Relaxed structures: V2FeGa

One point defect at a time was put into V2FeGa: V-on-Fe antisite; V-on-Ga antisite. The perfect cell has 32 atoms. Its lattice was held, and the atoms relaxed.

A neutral V-on-Fe antisite in V2FeGa (Ama2), 32-atom cell, relaxed in r2SCAN:
32
Lattice="-4.574 0 6.5397 4.574 0 6.5397 4.574 6.6018 0" pbc="T T T"
V 4.573 6.596 0.005
V 1.143 0.77 2.434
V 3.438 5.822 2.431
V 2.3 3.309 3.254
Fe 5.717 5.772 4.036
Fe -1.144 0.834 4.05
Ga 1.143 1.619 4.86
Ga 3.457 4.982 4.882
V -1.136 2.515 5.706
V 3.423 2.515 5.706
V 1.143 4.093 5.7
V 5.717 4.069 5.715
V 0.006 0.008 6.526
V 2.281 0.008 6.526
V 2.288 6.596 6.545
Fe 1.143 2.443 7.316
Fe 5.717 2.456 7.328
Fe -1.141 4.137 7.327
Fe 3.428 4.137 7.327
Ga -1.151 1.694 8.138
Ga 3.438 1.694 8.138
Ga 1.143 4.897 8.135
Ga 5.717 4.911 8.13
V 1.143 0.811 8.944
V 3.423 5.822 8.971
V 0.015 3.3 9.805
V 2.272 3.3 9.805
V 4.561 3.309 9.794
Fe -1.143 0.834 10.59
V 5.717 5.766 10.597
Ga 1.143 1.628 11.432
Ga 3.404 4.982 11.422

A neutral V-on-Fe antisite in V2FeGa (Ama2), 32-atom cell, relaxed in PBEsol:
32
Lattice="-4.5525 0 6.5185 4.5525 0 6.5185 4.5525 6.5584 0" pbc="T T T"
V 4.55 6.553 0.002
V 1.138 0.768 2.431
V 3.423 5.781 2.426
V 2.289 3.285 3.241
Fe -1.139 0.83 4.037
Fe 5.691 5.734 4.022
Ga 1.138 1.611 4.846
Ga 3.44 4.948 4.865
V -1.131 2.495 5.691
V 3.407 2.495 5.691
V 5.691 4.046 5.7
V 1.138 4.072 5.68
V 0.007 0.007 6.502
V 2.269 0.007 6.502
V 2.279 6.553 6.52
Fe 1.138 2.431 7.289
Fe 5.691 2.439 7.305
Fe -1.136 4.11 7.302
Fe 3.413 4.11 7.302
Ga -1.142 1.681 8.112
Ga 3.418 1.681 8.112
Ga 1.138 4.865 8.107
Ga 5.691 4.88 8.106
V 1.138 0.803 8.925
V 3.406 5.781 8.944
V 0.014 3.277 9.77
V 2.262 3.277 9.77
V 4.54 3.285 9.76
Fe -1.137 0.83 10.555
V 5.691 5.733 10.563
Ga 1.138 1.619 11.395
Ga 3.389 4.948 11.384

A neutral V-on-Ga antisite in V2FeGa (Ama2), 32-atom cell, relaxed in r2SCAN:
32
Lattice="-4.574 0 6.5397 4.574 0 6.5397 4.574 6.6018 0" pbc="T T T"
Fe 3.415 4.157 0.77
V 1.143 0.756 2.429
V 3.423 5.829 2.43
V 0.007 3.286 3.283
V 2.28 3.286 3.283
Fe 5.717 5.718 4.024
Fe -1.164 0.855 4.067
Ga 1.143 1.582 4.866
Ga 3.427 5.009 4.864
V -1.14 2.525 5.715
V 3.427 2.525 5.715
V 1.143 4.078 5.701
V 5.717 4.072 5.703
V -2.297 0.006 6.527
V -0.001 0.012 6.537
V 2.288 0.012 6.537
Fe 5.717 2.441 7.306
Fe 1.143 2.455 7.333
Fe 3.446 4.157 7.309
Ga -1.152 1.702 8.146
Ga 3.439 1.702 8.146
Ga 1.143 4.894 8.127
Ga 5.717 4.896 8.142
V 1.143 0.785 8.971
V 3.438 5.829 8.969
V 0.001 3.298 9.807
V 2.286 3.298 9.807
Fe -1.123 0.855 10.606
Fe 5.717 5.77 10.584
V 1.143 1.623 11.401
Ga 3.434 5.009 11.404
V 0.01 0.006 13.067

A neutral V-on-Ga antisite in V2FeGa (Ama2), 32-atom cell, relaxed in PBEsol:
32
Lattice="-4.5525 0 6.5185 4.5525 0 6.5185 4.5525 6.5584 0" pbc="T T T"
Fe 3.4 4.128 0.765
V 1.138 0.754 2.423
V 3.407 5.787 2.426
V 0.009 3.266 3.268
V 2.268 3.266 3.268
Fe -1.159 0.846 4.05
Fe 5.691 5.686 4.01
Ga 1.138 1.574 4.85
Ga 3.411 4.973 4.849
V -1.139 2.503 5.699
V 3.415 2.503 5.699
V 5.691 4.047 5.685
V 1.138 4.052 5.688
V -2.285 0.01 6.501
V -0.001 0.012 6.512
V 2.277 0.012 6.512
Fe 1.138 2.44 7.306
Fe 5.691 2.425 7.285
Fe 3.429 4.128 7.284
Ga -1.145 1.69 8.12
Ga 3.421 1.69 8.12
Ga 1.138 4.864 8.102
Ga 5.691 4.866 8.114
V 1.138 0.781 8.949
V 3.422 5.787 8.944
V 0.001 3.273 9.776
V 2.276 3.273 9.776
Fe -1.118 0.846 10.568
Fe 5.691 5.733 10.552
V 1.138 1.619 11.369
Ga 3.418 4.973 11.368
V 0.008 0.01 13.019
